Relaxed structures: TiPtS2Se2

In TiPtS2Se2, every Ti atom was replaced by V, Zr or Hf. Each began in the structure of TiPtS2Se2, and the atoms and the lattice relaxed within its symmetry.

TiPtS2Se2 (P2/m), unstable to distortion according to a learned potential, relaxed in PBE+D3(BJ) (VASP):
{"group": "P2/m", "cell": {"a": 5.538, "b": 3.551, "c": 5.881, "beta": 90.99}, "sites": [["Pt", "1f", 0, 0.5, 0.5], ["S", "2m", 0.2387, 0, 0.6597], ["Se", "2n", 0.2875, 0.5, 0.1628], ["Ti", "1a", 0, 0, 0]]}

VPtS2Se2 (P2/m), spin-polarized, unstable to distortion according to a learned potential, relaxed in PBE+D3(BJ) (VASP):
{"group": "P2/m", "cell": {"a": 5.278, "b": 3.48, "c": 6.103, "beta": 90.58}, "sites": [["Pt", "1f", 0, 0.5, 0.5], ["S", "2m", 0.2374, 0, 0.3319], ["Se", "2n", 0.2854, 0.5, 0.8399], ["V", "1a", 0, 0, 0]]}

ZrPtS2Se2 (P2/m), unstable to distortion according to a learned potential, relaxed in PBE+D3(BJ) (VASP):
{"group": "P2/m", "cell": {"a": 5.716, "b": 3.657, "c": 5.911, "beta": 91.45}, "sites": [["Pt", "1f", 0, 0.5, 0.5], ["S", "2m", 0.2391, 0, 0.6423], ["Se", "2n", 0.296, 0.5, 0.1742], ["Zr", "1a", 0, 0, 0]]}

HfPtS2Se2 (P2/m), unstable to distortion according to a learned potential, relaxed in PBE+D3(BJ) (VASP):
{"group": "P2/m", "cell": {"a": 5.724, "b": 3.649, "c": 5.959, "beta": 91.07}, "sites": [["Hf", "1a", 0, 0, 0], ["Pt", "1f", 0, 0.5, 0.5], ["S", "2m", 0.2352, 0, 0.6453], ["Se", "2n", 0.2897, 0.5, 0.1727]]}

HfPtS2Se2 (P2/m), held on the lattice of TiPtS2Se2, relaxed in PBE+D3(BJ) (VASP):
{"group": "P2/m", "cell": {"a": 5.529, "b": 3.559, "c": 5.878, "beta": 91.1}, "sites": [["Hf", "1a", 0, 0, 0], ["Pt", "1f", 0, 0.5, 0.5], ["S", "2m", 0.2479, 0, 0.6466], ["Se", "2n", 0.3044, 0.5, 0.1719]]}
